Relaxed structures: Zr2MoN3

Biaxial strain was applied to Zr2MoN3 in the (0001) plane. Positive strain is tensile. Indices refer to the conventional cell of the ordered crystal (P-3m1). On the cubic axes of the simpler crystal in which Zr and Mo aren't told apart, (0001) is of the type {111}. The atoms and the rest of the lattice relaxed, so that the only stress is the imposed one.

Zr2MoN3 (P-3m1), -2% biaxial strain in the (0001) plane, relaxed in PBEsol (VASP):
{"group": "P-3m1", "cell": {"a": 3.117, "c": 7.787}, "sites": [["Mo", "1a", 0, 0, 0], ["N", "1b", 0, 0, 0.5], ["N", "2d", "1/3", "2/3", 0.8428], ["Zr", "2d", "1/3", "2/3", 0.3272]]}

Zr2MoN3 (P-3m1), -1% biaxial strain in the (0001) plane, relaxed in PBEsol (VASP):
{"group": "P-3m1", "cell": {"a": 3.149, "c": 7.698}, "sites": [["Mo", "1a", 0, 0, 0], ["N", "1b", 0, 0, 0.5], ["N", "2d", "1/3", "2/3", 0.8432], ["Zr", "2d", "1/3", "2/3", 0.3258]]}

Zr2MoN3 (P-3m1), +1% biaxial strain in the (0001) plane, relaxed in PBEsol (VASP):
{"group": "P-3m1", "cell": {"a": 3.213, "c": 7.516}, "sites": [["Mo", "1a", 0, 0, 0], ["N", "1b", 0, 0, 0.5], ["N", "2d", "1/3", "2/3", 0.8434], ["Zr", "2d", "1/3", "2/3", 0.3225]]}

Zr2MoN3 (P-3m1), +2% biaxial strain in the (0001) plane, relaxed in PBEsol (VASP):
{"group": "P-3m1", "cell": {"a": 3.244, "c": 7.435}, "sites": [["Mo", "1a", 0, 0, 0], ["N", "1b", 0, 0, 0.5], ["N", "2d", "1/3", "2/3", 0.8434], ["Zr", "2d", "1/3", "2/3", 0.321]]}

Zr2MoN3 (P-3m1), +2% biaxial strain in the (0001) plane, other dimensions held, relaxed in PBEsol (VASP):
{"group": "P-3m1", "cell": {"a": 3.244, "c": 7.608}, "sites": [["Mo", "1a", 0, 0, 0], ["N", "1b", 0, 0, 0.5], ["N", "2d", "1/3", "2/3", 0.8431], ["Zr", "2d", "1/3", "2/3", 0.3219]]}
